Crystal record: Hf2Si3CGe4 (R3m)

Hf2Si3CGe4 was built from Sn2Si3CGe4 (R3m; itself made from SiGe by substitution) by replacing Sn by Hf.

How was it computed?
We optimised the atoms and lattice with plane-wave PBEsol in VASP, keeping the symmetry. For comparison we relaxed it with the machine-learned potential PET-MAD-S 1.6.

Computing times, on virtual CPUs of a shared server
Method | k-points | One run
PBEsol (VASP) | 9×9×9 | 3.8 min on 4 CPUs
r2SCAN (VASP) | 9×9×9 | 11 min on 4 CPUs
PET-MAD-S 1.6 | n/a | under 1 s on 1 CPU
One run is the wall time to compute the 10-atom cell from scratch, at fixed geometry with those k-points, plus any analysis of its bands, orbitals and charges, which differs between methods.

The cell's proportions changed by 57% as it relaxed. A machine-learned potential finds that this structure, once disturbed, distorts and gains at least 213 meV per atom. The density of states is a broadened average over interpolated bands, and can be 20% or more from the value at the Fermi level itself. In a related crystal, the density of states at E_F still moved on a denser k-mesh. The formation energy's elemental references include diamond-cubic C.

Where are the atoms?
data_Hf2Si3CGe4
_symmetry_space_group_name_H-M 'R3m'
_symmetry_Int_Tables_number 160
_cell_length_a 3.125
_cell_length_b 3.125
_cell_length_c 61.261
_cell_angle_alpha 90
_cell_angle_beta 90
_cell_angle_gamma 120
loop_
_atom_site_label
_atom_site_fract_x
_atom_site_fract_y
_atom_site_fract_z
C1 0 0 0.4484
Si1 0 0 0.6053
Si2 0 0 0.7917
Si3 0 0 0.4174
Ge1 0 0 0.6445
Ge2 0 0 0.2432
Ge3 0 0 0.8309
Ge4 0 0 0.0563
Hf1 0 0 0.0127
Hf2 0 0 0.1997

What is known of its stability?
At 0 K, PET-MAD-S 1.6 finds it unstable, with imaginary vibration at the zone centre (down to 34i cm⁻¹). In PBEsol it is unstable against its elements.

What does the calculation predict?
Formation energy (eV/atom): PBEsol gives 0.182, PET-MAD-S 1.6 gives 0.295
Volume per atom (Å³): PBEsol gives 17.27, PET-MAD-S 1.6 gives 17.83
Density of states at E_F (states/eV per atom): PBEsol gives 0.45

It has no band gap in PBEsol, and the states at the Fermi level are mainly Hf d and Ge p.